Relaxed structures: CuAlO2

In CuAlO2, one Cu atom in 8 was replaced by Ga or Sb. All runs used one cell of 32 atoms, in which the atoms and the lattice relaxed.

Ga substituting for Cu in CuAlO2 (P63/mmc), 1 in 8, relaxed in r2SCAN (VASP):
{"group": "P-6m2", "cell": {"a": 5.678, "c": 11.476}, "sites": [["Al", "2h", "1/3", "2/3", 0.2509], ["Al", "6n", 0.333, 0.1665, 0.2542], ["Cu", "1f", "2/3", "1/3", 0.5], ["Cu", "3j", 0.5007, 0.0014, 0], ["Cu", "3k", 0.1699, 0.3399, 0.5], ["Ga", "1a", 0, 0, 0], ["O", "2g", 0, 0, 0.1778], ["O", "2i", "2/3", "1/3", 0.3365], ["O", "6n", 0.1691, 0.3382, 0.3376], ["O", "6n", 0.5003, 0.0006, 0.166]]}

Ga substituting for Cu in CuAlO2 (P63/mmc), 1 in 8, relaxed in PBEsol (VASP):
{"group": "P-6m2", "cell": {"a": 5.694, "c": 11.452}, "sites": [["Al", "2h", "1/3", "2/3", 0.2507], ["Al", "6n", 0.333, 0.1665, 0.2545], ["Cu", "1f", "2/3", "1/3", 0.5], ["Cu", "3j", 0.5011, 0.0022, 0], ["Cu", "3k", 0.1703, 0.3406, 0.5], ["Ga", "1a", 0, 0, 0], ["O", "2g", 0, 0, 0.1779], ["O", "2i", "2/3", "1/3", 0.3371], ["O", "6n", 0.1692, 0.3385, 0.3381], ["O", "6n", 0.5004, 0.0008, 0.1655]]}

Sb substituting for Cu in CuAlO2 (P63/mmc), 1 in 8, spin-polarized, relaxed in r2SCAN (VASP):
{"group": "P-6m2", "cell": {"a": 5.676, "c": 11.61}, "sites": [["Al", "2h", "1/3", "2/3", 0.2523], ["Al", "6n", 0.3354, 0.1677, 0.2575], ["Cu", "1f", "2/3", "1/3", 0.5], ["Cu", "3j", 0.5011, 0.0022, 0], ["Cu", "3k", 0.1698, 0.3396, 0.5], ["O", "2g", 0, 0, 0.182], ["O", "2i", "2/3", "1/3", 0.3389], ["O", "6n", 0.1688, 0.3375, 0.3392], ["O", "6n", 0.5007, 0.0014, 0.1696], ["Sb", "1a", 0, 0, 0]]}

Sb substituting for Cu in CuAlO2 (P63/mmc), 1 in 8, spin-polarized, relaxed in PBEsol (VASP):
{"group": "P-6m2", "cell": {"a": 5.688, "c": 11.585}, "sites": [["Al", "2h", "1/3", "2/3", 0.252], ["Al", "6n", 0.3355, 0.1678, 0.2578], ["Cu", "1f", "2/3", "1/3", 0.5], ["Cu", "3j", 0.5014, 0.0029, 0], ["Cu", "3k", 0.1701, 0.3402, 0.5], ["O", "2g", 0, 0, 0.1824], ["O", "2i", "2/3", "1/3", 0.3397], ["O", "6n", 0.169, 0.3379, 0.3399], ["O", "6n", 0.5008, 0.0017, 0.169], ["Sb", "1a", 0, 0, 0]]}
